Relaxed structures: Ga2Al10AsP7Sb4

In Ga2Al10AsP7Sb4, every Ga atom was replaced by B or In. Each began in the structure of Ga2Al10AsP7Sb4, and the atoms and the lattice relaxed within its symmetry.

Ga2Al10AsP7Sb4 (Cm), relaxed in r2SCAN (VASP):
{"group": "Cm", "cell": {"a": 40.598, "b": 4.041, "c": 6.967, "beta": 99.86}, "sites": [["Al", "2a", 0.0825, 0.5, 0.5831], ["Al", "2a", 0.0829, 0, 0.0844], ["Al", "2a", 0.1763, 0, 0.8431], ["Al", "2a", 0.1769, 0.5, 0.3442], ["Al", "2a", 0.2538, 0, 0.2473], ["Al", "2a", 0.2542, 0.5, 0.7604], ["Al", "2a", 0.3332, 0, 0.0002], ["Al", "2a", 0.3348, 0.5, 0.5012], ["Al", "2a", 0.4891, 0.5, 0.6557], ["Al", "2a", 0.4892, 0, 0.1546], ["As", "2a", 0.2734, 0.5, 0.4395], ["Ga", "2a", 0.4113, 0.5, 0.9114], ["Ga", "2a", 0.4117, 0, 0.4103], ["P", "2a", 0.1942, 0, 0.1937], ["P", "2a", 0.1945, 0.5, 0.6965], ["P", "2a", 0.2733, 0, 0.9394], ["P", "2a", 0.3516, 0.5, 0.853], ["P", "2a", 0.3521, 0, 0.3514], ["P", "2a", 0.4299, 0.5, 0.5962], ["P", "2a", 0.43, 0, 0.0953], ["Sb", "2a", 0.0164, 0.5, 0.5166], ["Sb", "2a", 0.0168, 0, 0.0173], ["Sb", "2a", 0.1097, 0, 0.776], ["Sb", "2a", 0.1101, 0.5, 0.2773]]}

B2Al10AsP7Sb4 (Cm), relaxed in PBEsol (VASP):
{"group": "Cm", "cell": {"a": 39.358, "b": 3.844, "c": 7.113, "beta": 99.54}, "sites": [["Al", "2a", 0.0169, 0.5, 0.1934], ["Al", "2a", 0.0208, 0, 0.665], ["Al", "2a", 0.1503, 0, 0.8241], ["Al", "2a", 0.1652, 0.5, 0.3396], ["Al", "2a", 0.2401, 0.5, 0.7519], ["Al", "2a", 0.2424, 0, 0.2486], ["Al", "2a", 0.3205, 0.5, 0.489], ["Al", "2a", 0.3216, 0, 0.9841], ["Al", "2a", 0.4173, 0, 0.406], ["Al", "2a", 0.4232, 0.5, 0.9106], ["As", "2a", 0.2169, 0, 0.9036], ["B", "2a", 0.091, 0.5, 0.5438], ["B", "2a", 0.096, 0, 0.2126], ["P", "2a", 0.0777, 0.5, 0.2625], ["P", "2a", 0.0797, 0, 0.6588], ["P", "2a", 0.1416, 0.5, 0.6274], ["P", "2a", 0.1424, 0, 0.1625], ["P", "2a", 0.2257, 0.5, 0.4081], ["P", "2a", 0.3021, 0.5, 0.7988], ["P", "2a", 0.3041, 0, 0.2959], ["Sb", "2a", 0.3893, 0.5, 0.5673], ["Sb", "2a", 0.3909, 0, 0.0522], ["Sb", "2a", 0.4845, 0, 0.4789], ["Sb", "2a", 0.4916, 0.5, 0.9672]]}

In2Al10AsP7Sb4 (Cm), relaxed in PBEsol (VASP):
{"group": "Cm", "cell": {"a": 40.962, "b": 4.088, "c": 7.052, "beta": 99.91}, "sites": [["Al", "2a", 0.0075, 0.5, 0.8413], ["Al", "2a", 0.0076, 0, 0.3401], ["Al", "2a", 0.1681, 0, 0.5015], ["Al", "2a", 0.1697, 0.5, 0.0023], ["Al", "2a", 0.2474, 0, 0.2409], ["Al", "2a", 0.2477, 0.5, 0.7551], ["Al", "2a", 0.3232, 0, 0.6561], ["Al", "2a", 0.3238, 0.5, 0.1572], ["Al", "2a", 0.4155, 0.5, 0.915], ["Al", "2a", 0.4159, 0, 0.4165], ["As", "2a", 0.229, 0, 0.563], ["In", "2a", 0.0882, 0.5, 0.5893], ["In", "2a", 0.0887, 0, 0.0879], ["P", "2a", 0.066, 0.5, 0.9008], ["P", "2a", 0.0662, 0, 0.3993], ["P", "2a", 0.1516, 0.5, 0.652], ["P", "2a", 0.1522, 0, 0.1504], ["P", "2a", 0.229, 0.5, 0.0633], ["P", "2a", 0.3065, 0, 0.3046], ["P", "2a", 0.3068, 0.5, 0.8076], ["Sb", "2a", 0.3892, 0, 0.7227], ["Sb", "2a", 0.3898, 0.5, 0.2243], ["Sb", "2a", 0.4811, 0.5, 0.9802], ["Sb", "2a", 0.4815, 0, 0.4807]]}

In2Al10AsP7Sb4 (Cm), held on the lattice of Ga2Al10AsP7Sb4, relaxed in r2SCAN (VASP):
{"group": "Cm", "cell": {"a": 40.615, "b": 4.041, "c": 6.968, "beta": 99.86}, "sites": [["Al", "2a", 0.0841, 0.5, 0.5831], ["Al", "2a", 0.0845, 0, 0.0845], ["Al", "2a", 0.1761, 0, 0.8426], ["Al", "2a", 0.1767, 0.5, 0.3437], ["Al", "2a", 0.2521, 0, 0.2453], ["Al", "2a", 0.2525, 0.5, 0.7587], ["Al", "2a", 0.3302, 0, 0.9977], ["Al", "2a", 0.3317, 0.5, 0.4985], ["Al", "2a", 0.4925, 0.5, 0.6602], ["Al", "2a", 0.4926, 0, 0.159], ["As", "2a", 0.2709, 0.5, 0.4369], ["In", "2a", 0.4112, 0.5, 0.9121], ["In", "2a", 0.4117, 0, 0.4107], ["P", "2a", 0.1932, 0, 0.1924], ["P", "2a", 0.1935, 0.5, 0.6953], ["P", "2a", 0.2709, 0, 0.9368], ["P", "2a", 0.3477, 0.5, 0.8497], ["P", "2a", 0.3483, 0, 0.3481], ["P", "2a", 0.4341, 0.5, 0.601], ["P", "2a", 0.4343, 0, 0.0995], ["Sb", "2a", 0.0187, 0.5, 0.5197], ["Sb", "2a", 0.0192, 0, 0.0202], ["Sb", "2a", 0.1104, 0, 0.7753], ["Sb", "2a", 0.1109, 0.5, 0.2769]]}

In2Al10AsP7Sb4 (Cm), held on the lattice of Ga2Al10AsP7Sb4, relaxed in PBEsol (VASP):
{"group": "Cm", "cell": {"a": 40.489, "b": 4.044, "c": 6.946, "beta": 99.83}, "sites": [["Al", "2a", 0.084, 0.5, 0.5838], ["Al", "2a", 0.0847, 0, 0.0854], ["Al", "2a", 0.1765, 0, 0.8431], ["Al", "2a", 0.1772, 0.5, 0.3449], ["Al", "2a", 0.2523, 0, 0.2447], ["Al", "2a", 0.2527, 0.5, 0.7593], ["Al", "2a", 0.3303, 0, 0.9978], ["Al", "2a", 0.3319, 0.5, 0.4987], ["Al", "2a", 0.4922, 0.5, 0.6599], ["Al", "2a", 0.4924, 0, 0.1581], ["As", "2a", 0.2709, 0.5, 0.4363], ["In", "2a", 0.4109, 0.5, 0.9115], ["In", "2a", 0.4115, 0, 0.4099], ["P", "2a", 0.1932, 0, 0.1932], ["P", "2a", 0.1936, 0.5, 0.6963], ["P", "2a", 0.2709, 0, 0.9357], ["P", "2a", 0.3475, 0.5, 0.8501], ["P", "2a", 0.3482, 0, 0.3483], ["P", "2a", 0.4336, 0.5, 0.5997], ["P", "2a", 0.4339, 0, 0.0977], ["Sb", "2a", 0.0186, 0.5, 0.52], ["Sb", "2a", 0.0192, 0, 0.0207], ["Sb", "2a", 0.1107, 0, 0.7752], ["Sb", "2a", 0.1112, 0.5, 0.2775]]}
